Relaxed structures: Sc2Ga2AlN5

In Sc2Ga2AlN5, one N atom in 15 (next to 4 Ga and 2 Sc) was replaced by C, O or S. All runs used one cell of 30 atoms, in which the atoms and the lattice relaxed.

Sc2Ga2AlN5 (C2/m), relaxed in r2SCAN:
{"group": "C2/m", "cell": {"a": 10.049, "b": 3.033, "c": 7.448, "beta": 117.96}, "sites": [["Al", "2a", 0, 0, 0], ["Ga", "4i", 0.0964, 0.5, 0.3886], ["N", "2c", 0, 0, 0.5], ["N", "4i", 0.093, 0.5, 0.9045], ["N", "4i", 0.1893, 0, 0.2977], ["Sc", "4i", 0.1989, 0, 0.7943]]}

Sc2Ga2AlN5 (C2/m), relaxed in PBEsol:
{"group": "C2/m", "cell": {"a": 10.01, "b": 3.029, "c": 7.429, "beta": 117.95}, "sites": [["Al", "2a", 0, 0, 0], ["Ga", "4i", 0.0968, 0.5, 0.3897], ["N", "2c", 0, 0, 0.5], ["N", "4i", 0.0939, 0.5, 0.9048], ["N", "4i", 0.1897, 0, 0.2975], ["Sc", "4i", 0.1989, 0, 0.7947]]}

Sc2Ga2AlN5 (C2/m), relaxed in r2SCAN+D3(BJ):
{"group": "C2/m", "cell": {"a": 10.01, "b": 3.023, "c": 7.42, "beta": 118.07}, "sites": [["Al", "2a", 0, 0, 0], ["Ga", "4i", 0.097, 0.5, 0.3898], ["N", "2c", 0, 0, 0.5], ["N", "4i", 0.0928, 0.5, 0.9044], ["N", "4i", 0.1898, 0, 0.2983], ["Sc", "4i", 0.1989, 0, 0.7945]]}

C substituting for N (next to 4 Ga and 2 Sc) in Sc2Ga2AlN5 (C2/m), 1 in 15, relaxed in r2SCAN:
{"group": "C2/m", "cell": {"a": 10.09, "b": 9.071, "c": 7.476, "beta": 116.86}, "sites": [["Al", "2a", 0, 0, 0], ["Al", "4g", 0, 0.3322, 0], ["C", "2c", 0, 0, 0.5], ["Ga", "4i", 0.0906, 0.5, 0.3815], ["Ga", "8j", 0.0897, 0.1638, 0.3803], ["N", "4h", 0, 0.3384, 0.5], ["N", "4i", 0.0946, 0.5, 0.906], ["N", "4i", 0.1844, 0, 0.2862], ["N", "8j", 0.0959, 0.167, 0.9074], ["N", "8j", 0.1815, 0.3322, 0.2911], ["Sc", "4i", 0.2046, 0, 0.7989], ["Sc", "8j", 0.2001, 0.3332, 0.7929]]}

C substituting for N (next to 4 Ga and 2 Sc) in Sc2Ga2AlN5 (C2/m), 1 in 15, relaxed in PBEsol:
{"group": "C2/m", "cell": {"a": 10.041, "b": 9.065, "c": 7.454, "beta": 117.12}, "sites": [["Al", "2a", 0, 0, 0], ["Al", "4g", 0, 0.3321, 0], ["C", "2c", 0, 0, 0.5], ["Ga", "4i", 0.0938, 0.5, 0.3862], ["Ga", "8j", 0.0922, 0.1638, 0.3847], ["N", "4h", 0, 0.3378, 0.5], ["N", "4i", 0.0949, 0.5, 0.9061], ["N", "4i", 0.1874, 0, 0.2891], ["N", "8j", 0.0963, 0.1668, 0.9078], ["N", "8j", 0.1838, 0.3322, 0.2929], ["Sc", "4i", 0.2039, 0, 0.7996], ["Sc", "8j", 0.1992, 0.3332, 0.7933]]}

C substituting for N (next to 4 Ga and 2 Sc) in Sc2Ga2AlN5 (C2/m), 1 in 15, relaxed in r2SCAN+D3(BJ):
{"group": "C2/m", "cell": {"a": 10.046, "b": 9.045, "c": 7.447, "beta": 117.21}, "sites": [["Al", "2a", 0, 0, 0], ["Al", "4g", 0, 0.3322, 0], ["C", "2c", 0, 0, 0.5], ["Ga", "4i", 0.0935, 0.5, 0.3856], ["Ga", "8j", 0.0922, 0.1638, 0.3841], ["N", "4h", 0, 0.3379, 0.5], ["N", "4i", 0.0938, 0.5, 0.9057], ["N", "4i", 0.1871, 0, 0.2898], ["N", "8j", 0.0952, 0.1669, 0.9074], ["N", "8j", 0.1836, 0.3322, 0.2935], ["Sc", "4i", 0.2038, 0, 0.7991], ["Sc", "8j", 0.1993, 0.3332, 0.7931]]}

O substituting for N (next to 4 Ga and 2 Sc) in Sc2Ga2AlN5 (C2/m), 1 in 15, relaxed in r2SCAN:
{"group": "C2/m", "cell": {"a": 10.108, "b": 9.109, "c": 7.472, "beta": 119.1}, "sites": [["Al", "2a", 0, 0, 0], ["Al", "4g", 0, 0.3343, 0], ["Ga", "4i", 0.1016, 0.5, 0.3924], ["Ga", "8j", 0.1012, 0.1729, 0.387], ["N", "4h", 0, 0.3277, 0.5], ["N", "4i", 0.0913, 0.5, 0.9043], ["N", "4i", 0.1903, 0, 0.3057], ["N", "8j", 0.0899, 0.1662, 0.903], ["N", "8j", 0.1927, 0.3352, 0.3005], ["O", "2c", 0, 0, 0.5], ["Sc", "4i", 0.1992, 0, 0.7994], ["Sc", "8j", 0.1979, 0.333, 0.7964]]}

O substituting for N (next to 4 Ga and 2 Sc) in Sc2Ga2AlN5 (C2/m), 1 in 15, relaxed in PBEsol:
{"group": "C2/m", "cell": {"a": 10.063, "b": 9.095, "c": 7.453, "beta": 119.02}, "sites": [["Al", "2a", 0, 0, 0], ["Al", "4g", 0, 0.3343, 0], ["Ga", "4i", 0.1009, 0.5, 0.3928], ["Ga", "8j", 0.1012, 0.1728, 0.3876], ["N", "4h", 0, 0.3283, 0.5], ["N", "4i", 0.0925, 0.5, 0.9049], ["N", "4i", 0.1903, 0, 0.3045], ["N", "8j", 0.091, 0.1663, 0.9033], ["N", "8j", 0.193, 0.3353, 0.3], ["O", "2c", 0, 0, 0.5], ["Sc", "4i", 0.1993, 0, 0.7997], ["Sc", "8j", 0.1982, 0.333, 0.7969]]}

O substituting for N (next to 4 Ga and 2 Sc) in Sc2Ga2AlN5 (C2/m), 1 in 15, relaxed in r2SCAN+D3(BJ):
{"group": "C2/m", "cell": {"a": 10.067, "b": 9.075, "c": 7.442, "beta": 119.12}, "sites": [["Al", "2a", 0, 0, 0], ["Al", "4g", 0, 0.3343, 0], ["Ga", "4i", 0.1014, 0.5, 0.393], ["Ga", "8j", 0.1014, 0.1728, 0.3877], ["N", "4h", 0, 0.3282, 0.5], ["N", "4i", 0.0913, 0.5, 0.9043], ["N", "4i", 0.1903, 0, 0.3056], ["N", "8j", 0.0898, 0.1662, 0.9029], ["N", "8j", 0.1929, 0.3352, 0.3008], ["O", "2c", 0, 0, 0.5], ["Sc", "4i", 0.1994, 0, 0.7996], ["Sc", "8j", 0.1982, 0.333, 0.7967]]}

S substituting for N (next to 4 Ga and 2 Sc) in Sc2Ga2AlN5 (C2/m), 1 in 15, relaxed in r2SCAN:
{"group": "C2/m", "cell": {"a": 10.211, "b": 9.156, "c": 7.686, "beta": 115.11}, "sites": [["Al", "2a", 0, 0, 0], ["Al", "4g", 0, 0.3319, 0], ["Ga", "4i", 0.0802, 0.5, 0.3668], ["Ga", "8j", 0.0808, 0.1756, 0.3447], ["N", "4h", 0, 0.3397, 0.5], ["N", "4i", 0.0966, 0.5, 0.9012], ["N", "4i", 0.1723, 0, 0.2661], ["N", "8j", 0.0994, 0.168, 0.9097], ["N", "8j", 0.1694, 0.3363, 0.266], ["S", "2c", 0, 0, 0.5], ["Sc", "4i", 0.2218, 0, 0.828], ["Sc", "8j", 0.1996, 0.3318, 0.7877]]}

S substituting for N (next to 4 Ga and 2 Sc) in Sc2Ga2AlN5 (C2/m), 1 in 15, relaxed in PBEsol:
{"group": "C2/m", "cell": {"a": 10.15, "b": 9.139, "c": 7.66, "beta": 115.51}, "sites": [["Al", "2a", 0, 0, 0], ["Al", "4g", 0, 0.3321, 0], ["Ga", "4i", 0.0845, 0.5, 0.3716], ["Ga", "8j", 0.0838, 0.1759, 0.3488], ["N", "4h", 0, 0.3382, 0.5], ["N", "4i", 0.0961, 0.5, 0.9009], ["N", "4i", 0.1758, 0, 0.2708], ["N", "8j", 0.0996, 0.1677, 0.9106], ["N", "8j", 0.1728, 0.3364, 0.2691], ["S", "2c", 0, 0, 0.5], ["Sc", "4i", 0.2208, 0, 0.8283], ["Sc", "8j", 0.1984, 0.3317, 0.7881]]}

S substituting for N (next to 4 Ga and 2 Sc) in Sc2Ga2AlN5 (C2/m), 1 in 15, relaxed in r2SCAN+D3(BJ):
{"group": "C2/m", "cell": {"a": 10.162, "b": 9.125, "c": 7.648, "beta": 115.46}, "sites": [["Al", "2a", 0, 0, 0], ["Al", "4g", 0, 0.332, 0], ["Ga", "4i", 0.083, 0.5, 0.3699], ["Ga", "8j", 0.0828, 0.1757, 0.3476], ["N", "4h", 0, 0.339, 0.5], ["N", "4i", 0.0957, 0.5, 0.901], ["N", "4i", 0.1747, 0, 0.2699], ["N", "8j", 0.0989, 0.1678, 0.9102], ["N", "8j", 0.1715, 0.3363, 0.2687], ["S", "2c", 0, 0, 0.5], ["Sc", "4i", 0.2211, 0, 0.8276], ["Sc", "8j", 0.1989, 0.3317, 0.7877]]}
